Crystal record: Mo2NiCuAl4 (Amm2)

Mo2NiCuAl4 was built from Co2NiCuAl4 (Amm2; itself made from NiAl by substitution) by replacing Co by Mo.

How was it computed?
The geometry is from r2SCAN (500 eV cutoff) under symmetry constraints. Values from the hybrid HSE06 and PBEsol follow a separate relaxation.

Computing times, on virtual CPUs of a shared AMD EPYC server
Method | k-points | One run
r2SCAN | 10×9×9 | 2.7 min on 1 CPU
PBEsol | 10×9×9 | 1.7 min on 1 CPU
r2SCAN+rVV10 | 10×9×9 | 98 s on 1 CPU
HSE06 | 8×7×7 | 3.3 min on 6 CPUs
One run is the wall time to compute the 8-atom cell from scratch, at fixed geometry with those k-points, plus any analysis of its bands, orbitals and charges, which differs between methods.

The properties listed below are for a state with no moment on Ni. HSE06 tends to make a metal's bands too wide and its moments too large, so a GGA is often nearer to measurement. The density of states is a broadened average over interpolated bands, and can be 20% or more from the value at the Fermi level itself.

Where are the atoms?
The crystal is orthorhombic (Amm2). Its primitive cell in JSON:
{"lattice_angstrom": [[4.3691, 0.0, 0.0], [0.0, 2.8092, 4.4666], [0.0, -2.8092, 4.4666]], "species": ["Al", "Al", "Al", "Al", "Mo", "Mo", "Ni", "Cu"], "fractional": [[0.0, 0.5358, 0.0174], [0.0, 0.0174, 0.5358], [0.5, 0.7297, 0.2151], [0.5, 0.2151, 0.7297], [0.0, 0.5211, 0.5211], [0.5, 0.2287, 0.2287], [0.5, 0.7201, 0.7201], [0.0, 0.0319, 0.0319]]}

What is known of its stability?
At 0 K, r2SCAN finds it unstable against strain.

What does the calculation predict?
Method | Formation energy (eV/atom) | Volume per atom (Å³) | Density of states at E_F (states/eV per atom) | Highest phonon at Γ (cm⁻¹)
r2SCAN | −0.248 | 13.71 | 0.56 | n/a
HSE06 | −0.240 | 13.71 | 0.41 | n/a
PBEsol | −0.234 | 13.60 | 0.64 | 407

It has no band gap in r2SCAN, and the states at the Fermi level are mainly Mo d. It has none in HSE06 either. The force field EAM disagrees on the volume per atom, giving 15.47 Å³.